Relaxed structures: CuGa2

In CuGa2, one Ga atom in 16 was replaced by Si or Pb. All runs used one cell of 24 atoms, in which the atoms and the lattice relaxed.

CuGa2 (P4/mmm), relaxed in PBEsol (GPAW):
{"group": "P4/mmm", "cell": {"a": 2.814, "c": 5.772}, "sites": [["Cu", "1a", 0, 0, 0], ["Ga", "2h", 0.5, 0.5, 0.2834]]}

Si substituting for Ga in CuGa2 (P4/mmm), 1 in 16, relaxed in PBEsol (GPAW):
{"group": "I4mm", "cell": {"a": 7.956, "c": 11.516}, "sites": [["Cu", "8d", 0, 0.2466, 0.0024], ["Cu", "8d", 0, 0.2494, 0.4993], ["Ga", "2a", 0, 0, 0.3516], ["Ga", "2a", 0, 0, 0.6397], ["Ga", "2a", 0, 0, 0.8552], ["Ga", "4b", 0, 0.5, 0.1423], ["Ga", "4b", 0, 0.5, 0.3598], ["Ga", "8c", 0.249, 0.249, 0.643], ["Ga", "8c", 0.2499, 0.2499, 0.8593], ["Si", "2a", 0, 0, 0.1333]]}

Pb substituting for Ga in CuGa2 (P4/mmm), 1 in 16, relaxed in PBEsol (GPAW):
{"group": "I4mm", "cell": {"a": 8.057, "c": 11.676}, "sites": [["Cu", "8d", 0, 0.2592, 0.9952], ["Cu", "8d", 0, 0.2603, 0.4998], ["Ga", "2a", 0, 0, 0.3846], ["Ga", "2a", 0, 0, 0.6417], ["Ga", "2a", 0, 0, 0.861], ["Ga", "4b", 0, 0.5, 0.1408], ["Ga", "4b", 0, 0.5, 0.3537], ["Ga", "8c", 0.2422, 0.2422, 0.6398], ["Ga", "8c", 0.2498, 0.2498, 0.8575], ["Pb", "2a", 0, 0, 0.1541]]}
